Relaxed structures: Ta2NbWCo8

One point defect at a time was put into Ta2NbWCo8: Co vacancy (site 1 of 4); Nb-on-Ta antisite (next to 12 Co, 3 Ta and 1 W); W-on-Ta antisite (next to 12 Co, 3 Ta and 1 W). The perfect cell has 36 atoms. Its lattice was held, and the atoms relaxed.

A neutral Co vacancy (site 1 of 4) in Ta2NbWCo8 (P3m1), 36-atom cell, spin-polarized, relaxed in r2SCAN:
{"group": "P31m", "cell": {"a": 8.25, "c": 7.792}, "sites": [["Co", "1a", 0, 0, 0.9989], ["Co", "2b", "1/3", "2/3", 0.0012], ["Co", "2b", "1/3", "2/3", 0.5022], ["Co", "3c", 0, 0.166, 0.2594], ["Co", "3c", 0, 0.8336, 0.737], ["Co", "6d", 0.1628, 0.6679, 0.7499], ["Co", "6d", 0.1635, 0.4958, 0.2519], ["Nb", "3c", 0, 0.331, 0.9496], ["Ta", "3c", 0, 0.3373, 0.5682], ["Ta", "3c", 0, 0.6688, 0.4244], ["W", "3c", 0, 0.6652, 0.0556]]}

A neutral Co vacancy (site 1 of 4) in Ta2NbWCo8 (P3m1), 36-atom cell, spin-polarized, relaxed in PBEsol:
{"group": "P31m", "cell": {"a": 8.106, "c": 7.631}, "sites": [["Co", "1a", 0, 0, 0], ["Co", "2b", "1/3", "2/3", 0.0003], ["Co", "2b", "1/3", "2/3", 0.4988], ["Co", "3c", 0, 0.1643, 0.2656], ["Co", "3c", 0, 0.8357, 0.7415], ["Co", "6d", 0.1654, 0.4965, 0.248], ["Co", "6d", 0.1657, 0.6673, 0.7491], ["Nb", "3c", 0, 0.6782, 0.0517], ["Ta", "3c", 0, 0.329, 0.5745], ["Ta", "3c", 0, 0.6589, 0.431], ["W", "3c", 0, 0.3462, 0.9425]]}

A neutral Nb-on-Ta antisite (next to 12 Co, 3 Ta and 1 W) in Ta2NbWCo8 (P3m1), 36-atom cell, spin-polarized, relaxed in r2SCAN:
{"group": "P31m", "cell": {"a": 8.25, "c": 7.792}, "sites": [["Co", "3c", 0, 0.1633, 0.7512], ["Co", "3c", 0, 0.3336, 0.0016], ["Co", "3c", 0, 0.3346, 0.5022], ["Co", "3c", 0, 0.5033, 0.2499], ["Co", "6d", 0.1641, 0.8301, 0.2497], ["Co", "6d", 0.1701, 0.5037, 0.7502], ["Nb", "1a", 0, 0, 0.4312], ["Nb", "3c", 0, 0.6667, 0.9464], ["Ta", "2b", "1/3", "2/3", 0.4309], ["Ta", "3c", 0, 0.6681, 0.5617], ["W", "1a", 0, 0, 0.0565], ["W", "2b", "1/3", "2/3", 0.056]]}

A neutral Nb-on-Ta antisite (next to 12 Co, 3 Ta and 1 W) in Ta2NbWCo8 (P3m1), 36-atom cell, spin-polarized, relaxed in PBEsol:
{"group": "P31m", "cell": {"a": 8.106, "c": 7.631}, "sites": [["Co", "3c", 0, 0.499, 0.7501], ["Co", "3c", 0, 0.6659, 0.499], ["Co", "3c", 0, 0.6663, 0.9998], ["Co", "3c", 0, 0.8347, 0.2487], ["Co", "6d", 0.1663, 0.3341, 0.7509], ["Co", "6d", 0.1681, 0.6664, 0.2498], ["Nb", "1a", 0, 0, 0.574], ["Nb", "3c", 0, 0.3336, 0.0599], ["Ta", "2b", "1/3", "2/3", 0.572], ["Ta", "3c", 0, 0.3317, 0.4322], ["W", "1a", 0, 0, 0.9359], ["W", "2b", "1/3", "2/3", 0.9363]]}

A neutral W-on-Ta antisite (next to 12 Co, 3 Ta and 1 W) in Ta2NbWCo8 (P3m1), 36-atom cell, spin-polarized, relaxed in r2SCAN:
{"group": "P31m", "cell": {"a": 8.25, "c": 7.792}, "sites": [["Co", "3c", 0, 0.1628, 0.7508], ["Co", "3c", 0, 0.3334, 0.0013], ["Co", "3c", 0, 0.3338, 0.5019], ["Co", "3c", 0, 0.5034, 0.25], ["Co", "6d", 0.1635, 0.8308, 0.2501], ["Co", "6d", 0.1698, 0.5043, 0.7499], ["Nb", "3c", 0, 0.6674, 0.9457], ["Ta", "2b", "1/3", "2/3", 0.4322], ["Ta", "3c", 0, 0.6739, 0.5593], ["W", "1a", 0, 0, 0.0641], ["W", "1a", 0, 0, 0.4311], ["W", "2b", "1/3", "2/3", 0.0569]]}

A neutral W-on-Ta antisite (next to 12 Co, 3 Ta and 1 W) in Ta2NbWCo8 (P3m1), 36-atom cell, spin-polarized, relaxed in PBEsol:
{"group": "P31m", "cell": {"a": 8.106, "c": 7.631}, "sites": [["Co", "3c", 0, 0.4993, 0.7502], ["Co", "3c", 0, 0.6668, 0.0003], ["Co", "3c", 0, 0.6673, 0.4988], ["Co", "3c", 0, 0.8349, 0.249], ["Co", "6d", 0.1658, 0.3328, 0.7502], ["Co", "6d", 0.1682, 0.6662, 0.2501], ["Nb", "3c", 0, 0.3339, 0.0608], ["Ta", "2b", "1/3", "2/3", 0.5712], ["Ta", "3c", 0, 0.327, 0.4342], ["W", "1a", 0, 0, 0.576], ["W", "1a", 0, 0, 0.9292], ["W", "2b", "1/3", "2/3", 0.9352]]}
